Relaxed structures: In3Au4Sb3Bi2

One point defect at a time was put into In3Au4Sb3Bi2: Sb-on-In antisite (site 1 of 3); Au vacancy (next to 3 Bi and 5 Sb). The perfect cell has 36 atoms. Its lattice was held, and the atoms relaxed.

A neutral Sb-on-In antisite (site 1 of 3) in In3Au4Sb3Bi2 (Cm), 36-atom cell, relaxed in PBEsol:
36
Lattice="-6.9506 -4.0129 0.042 6.9769 -4.0584 -0.021 2.2436 1.2953 16.3314" pbc="T T T"
Bi 4.674 -2.685 0.947
Bi -4.606 -2.659 1.016
Bi 0.038 -2.681 0.968
In 2.322 -4.055 2.954
In -2.325 -4.033 2.975
In -0.016 -0.009 2.956
Au -0.002 -2.699 3.999
Au 4.638 -2.711 3.978
Au -4.651 -2.685 4.057
Sb 0.005 -5.383 5.009
Sb 2.317 -1.363 4.988
Sb -2.32 -1.34 5.015
Bi -4.69 -2.708 7.133
Bi -0.047 -2.725 7.103
Bi 4.593 -2.737 7.082
Au -0.036 -5.415 8.381
Au -2.363 -1.364 8.371
Au 2.27 -1.383 8.36
Sb 2.29 -4.077 9.289
Sb -2.36 -4.049 9.31
Sb -0.045 -0.026 9.304
Sb -0.078 -5.406 11.379
Sb -2.359 -1.362 11.376
Sb 2.256 -1.423 11.358
Au -2.358 -4.073 12.41
Au 2.27 -4.064 12.389
Au -0.069 -0.04 12.402
Sb -4.682 -2.703 13.403
In -0.05 -2.72 13.373
In 4.596 -2.742 13.352
In -2.353 -4.081 15.275
In 2.266 -4.055 15.254
In -0.089 -0.052 15.258
Au -4.691 -2.708 16.23
Au -0.054 -2.721 16.176
Au 4.594 -2.745 16.155

A neutral Au vacancy (next to 3 Bi and 5 Sb) in In3Au4Sb3Bi2 (Cm), 36-atom cell, relaxed in PBEsol:
35
Lattice="-6.9506 -4.0129 0.042 6.9769 -4.0584 -0.021 2.2436 1.2953 16.3314" pbc="T T T"
Bi -4.614 -2.664 1.003
Bi 0.029 -2.682 0.985
Bi 4.668 -2.693 0.964
In 2.329 -4.052 3.01
In -2.319 -4.028 3.031
In -0.022 -0.013 3.01
Au -4.674 -2.699 4.093
Au 0.029 -2.716 4.088
Au 4.64 -2.675 4.067
Sb -2.327 -1.344 5.069
Sb 0.012 -5.387 5.177
Sb 2.317 -1.355 5.156
Bi 4.594 -2.94 7.194
Bi -4.512 -2.605 7.237
Bi -0.223 -2.623 7.215
Au -0.03 -5.413 8.324
Au 2.274 -1.378 8.303
Sb 2.371 -4.112 9.221
Sb -2.349 -3.962 9.242
Sb -0.125 -0.072 9.217
Sb -0.048 -5.42 11.328
Sb -2.385 -1.377 11.272
Sb 2.259 -1.39 11.307
Au -2.369 -4.086 12.377
Au 2.254 -4.068 12.356
Au -0.041 -0.024 12.359
In 4.595 -2.768 13.293
In -4.663 -2.692 13.336
In -0.073 -2.708 13.314
In -2.379 -4.079 15.225
In 2.255 -4.079 15.204
In -0.06 -0.034 15.203
Au -0.058 -2.724 16.132
Au 4.589 -2.747 16.111
Au -4.696 -2.711 16.156
